Relaxed structures: ZrMoN2

One point defect at a time was put into ZrMoN2: Zr vacancy (site 2 of 2); Mo vacancy (site 2 of 2). The perfect cell has 48 atoms. Its lattice was held, and the atoms relaxed.

ZrMoN2 (R-3), relaxed in r2SCAN+D3(BJ):
{"group": "R-3", "cell": {"a": 5.132, "c": 17.356}, "sites": [["Mo", "3a", 0, 0, 0], ["Mo", "6c", 0, 0, 0.1645], ["N", "18f", 0.0007, 0.6759, 0.9154], ["Zr", "3b", 0, 0, 0.5], ["Zr", "6c", 0, 0, 0.3312]]}

A neutral Zr vacancy (site 2 of 2) in ZrMoN2 (R-3), 48-atom cell, relaxed in r2SCAN:
{"group": "R-3", "cell": {"a": 10.307, "c": 17.398}, "sites": [["Mo", "3b", 0, 0, 0.5], ["Mo", "6c", 0, 0, 0.333], ["Mo", "9d", 0, 0.5, 0.5], ["Mo", "18f", 0.0069, 0.5057, 0.6636], ["N", "18f", 0.0002, 0.839, 0.5852], ["N", "18f", 0.001, 0.3391, 0.5849], ["N", "18f", 0.0043, 0.826, 0.918], ["N", "18f", 0.0045, 0.1689, 0.7502], ["Zr", "6c", 0, 0, 0.1573], ["Zr", "9e", 0, 0.5, 0], ["Zr", "18f", 0, 0.5009, 0.1691]]}

A neutral Zr vacancy (site 2 of 2) in ZrMoN2 (R-3), 48-atom cell, relaxed in PBEsol:
{"group": "R-3", "cell": {"a": 10.208, "c": 17.341}, "sites": [["Mo", "3b", 0, 0, 0.5], ["Mo", "6c", 0, 0, 0.3328], ["Mo", "9d", 0, 0.5, 0.5], ["Mo", "18f", 0.0053, 0.5045, 0.6642], ["N", "18f", 0.0008, 0.8404, 0.5853], ["N", "18f", 0.0016, 0.3404, 0.585], ["N", "18f", 0.0047, 0.8251, 0.9186], ["N", "18f", 0.0058, 0.1692, 0.7501], ["Zr", "6c", 0, 0, 0.1577], ["Zr", "9e", 0, 0.5, 0], ["Zr", "18f", 0.0001, 0.499, 0.8312]]}

A neutral Zr vacancy (site 2 of 2) in ZrMoN2 (R-3), 48-atom cell, relaxed in r2SCAN+D3(BJ):
{"group": "R-3", "cell": {"a": 10.264, "c": 17.356}, "sites": [["Mo", "3b", 0, 0, 0.5], ["Mo", "6c", 0, 0, 0.333], ["Mo", "9d", 0, 0.5, 0.5], ["Mo", "18f", 0.0074, 0.5058, 0.6639], ["N", "18f", 0.0004, 0.8391, 0.5852], ["N", "18f", 0.0012, 0.3392, 0.5849], ["N", "18f", 0.0041, 0.8264, 0.9182], ["N", "18f", 0.0047, 0.169, 0.7501], ["Zr", "6c", 0, 0, 0.1575], ["Zr", "9e", 0, 0.5, 0], ["Zr", "18f", 0, 0.5009, 0.169]]}

A neutral Mo vacancy (site 2 of 2) in ZrMoN2 (R-3), 48-atom cell, relaxed in r2SCAN (doubtful: a reported test of magnetic order or of stability may not show what is said of it):
{"group": "R3", "cell": {"a": 10.307, "c": 17.398}, "sites": [["Mo", "3a", 0, 0, 0.4948], ["Mo", "3a", 0, 0, 0.6596], ["Mo", "9b", 0.0081, 0.5064, 0.4994], ["Mo", "9b", 0.0148, 0.4918, 0.6658], ["Mo", "9b", 0.1549, 0.3367, 0.6685], ["N", "9b", 0.0001, 0.1657, 0.7442], ["N", "9b", 0.0008, 0.3317, 0.2498], ["N", "9b", 0.0022, 0.8388, 0.5849], ["N", "9b", 0.0029, 0.8341, 0.9203], ["N", "9b", 0.0098, 0.673, 0.7451], ["N", "9b", 0.159, 0.4888, 0.0835], ["N", "9b", 0.1621, 0.6828, 0.9159], ["N", "9b", 0.1688, 0.4953, 0.7547], ["Zr", "3a", 0, 0, 0.006], ["Zr", "3a", 0, 0, 0.1871], ["Zr", "3a", 0, 0, 0.8304], ["Zr", "9b", 0.0188, 0.5134, 0.9991], ["Zr", "9b", 0.1656, 0.8275, 0.1636], ["Zr", "9b", 0.1674, 0.8314, 0.5009]]}

A neutral Mo vacancy (site 2 of 2) in ZrMoN2 (R-3), 48-atom cell, relaxed in PBEsol (doubtful: this method may have relaxed the cell to another structure than the given one):
{"group": "R3", "cell": {"a": 10.208, "c": 17.341}, "sites": [["Mo", "3a", 0, 0, 0.4932], ["Mo", "3a", 0, 0, 0.6615], ["Mo", "9b", 0.0031, 0.5017, 0.5], ["Mo", "9b", 0.0123, 0.5027, 0.6657], ["Mo", "9b", 0.1652, 0.3352, 0.668], ["N", "9b", 0.0004, 0.3372, 0.5852], ["N", "9b", 0.0012, 0.8392, 0.5842], ["N", "9b", 0.0024, 0.8343, 0.9176], ["N", "9b", 0.0029, 0.1689, 0.7451], ["N", "9b", 0.0081, 0.673, 0.7475], ["N", "9b", 0.1602, 0.6833, 0.917], ["N", "9b", 0.163, 0.4898, 0.0826], ["N", "9b", 0.1687, 0.4938, 0.7529], ["Zr", "3a", 0, 0, 0.0036], ["Zr", "3a", 0, 0, 0.1826], ["Zr", "3a", 0, 0, 0.8302], ["Zr", "9b", 0.0146, 0.5094, 0.9996], ["Zr", "9b", 0.1657, 0.3334, 0.5007], ["Zr", "9b", 0.1661, 0.8312, 0.165]]}

A neutral Mo vacancy (site 2 of 2) in ZrMoN2 (R-3), 48-atom cell, relaxed in r2SCAN+D3(BJ) (doubtful: a reported test of magnetic order or of stability may not show what is said of it):
{"group": "R3", "cell": {"a": 10.264, "c": 17.356}, "sites": [["Mo", "3a", 0, 0, 0.4945], ["Mo", "3a", 0, 0, 0.6599], ["Mo", "9b", 0.0076, 0.5058, 0.4994], ["Mo", "9b", 0.0145, 0.4927, 0.6659], ["Mo", "9b", 0.1557, 0.3366, 0.6683], ["N", "9b", 0.0001, 0.1658, 0.7443], ["N", "9b", 0.0006, 0.3315, 0.2498], ["N", "9b", 0.0022, 0.8387, 0.5849], ["N", "9b", 0.0027, 0.834, 0.9201], ["N", "9b", 0.0098, 0.6731, 0.7451], ["N", "9b", 0.1601, 0.4892, 0.0832], ["N", "9b", 0.1623, 0.6831, 0.9162], ["N", "9b", 0.1689, 0.4954, 0.7548], ["Zr", "3a", 0, 0, 0.0059], ["Zr", "3a", 0, 0, 0.1866], ["Zr", "3a", 0, 0, 0.8305], ["Zr", "9b", 0.0189, 0.5134, 0.9991], ["Zr", "9b", 0.1654, 0.8277, 0.1639], ["Zr", "9b", 0.1673, 0.8316, 0.5008]]}
